ZnHf4InC2 (P-6m2)

This crystal was derived from MgHf4InC2 (P-6m2) by replacing Mg by Zn.

How was it computed?
Structure relaxed by r2SCAN in our DFT code. Also run on that structure: the hybrid HSE06 (our DFT code). Relaxed separately: PBEsol (our DFT code) and the machine-learned potential SevenNet-0.

Computing times, on virtual CPUs of a shared AMD EPYC server
Method | k-points | One run
r2SCAN (our DFT code) | 13×13×3 | 76 s on 1 CPU
PBEsol (our DFT code) | 13×13×3 | 46 s on 1 CPU
SCAN+rVV10 (VASP) | 13×13×3 | not given
r2SCAN+D3(BJ)-ATM (our DFT code) | 13×13×3 | 58 s on 1 CPU
HISS (our DFT code) | 11×11×3 | 51 s on 8 CPUs
HSE06 (our DFT code) | 11×11×3 | 64 s on 8 CPUs
SevenNet-0 | n/a | under 1 s on 1 CPU
One run is the wall time to compute the 8-atom cell from scratch, at fixed geometry with those k-points, plus any analysis of its bands, orbitals and charges, which differs between methods.

The formation energy's elemental references include diamond-cubic C. HSE06 tends to make a metal's bands too wide and its moments too large, so a GGA is often nearer to measurement. The density of states is a broadened average over interpolated bands, and can be 20% or more from the value at the Fermi level itself.

What does the calculation predict?
Property | r2SCAN | HSE06 | PBEsol | SevenNet-0
Formation energy (eV/atom) | −0.735 | n/a | −0.665 | −0.691
Volume per atom (Å³) | 16.95 | n/a | 16.60 | 17.26
Bulk modulus (GPa) | n/a | n/a | 136 | 122
Density of states at E_F (states/eV per atom) | 0.46 | 0.36 | 0.56 | n/a
Shear modulus (GPa) | n/a | n/a | 77 | 47
Debye temperature from elasticity (K) | n/a | n/a | 335 | 267
Highest phonon at Γ (cm⁻¹) | n/a | n/a | 602 | 501

It has no band gap in r2SCAN, and the states at the Fermi level are mainly Hf d. It has none in HISS or HSE06 either.

What is known of its stability?
At 0 K, SevenNet-0 finds no imaginary vibration in a supercell of 32 atoms.

Where are the atoms?
{"space_group": "P-6m2 (No. 187)", "abc_angstrom": [3.286, 3.286, 14.499], "angles": [90, 90, 120], "sites": [["C", "2h", 0.3333, 0.6667, 0.2441], ["Zn", "1e", 0.6667, 0.3333, 0], ["In", "1b", 0, 0, 0.5], ["Hf", "2i", 0.6667, 0.3333, 0.3283], ["Hf", "2g", 0, 0, 0.157]]}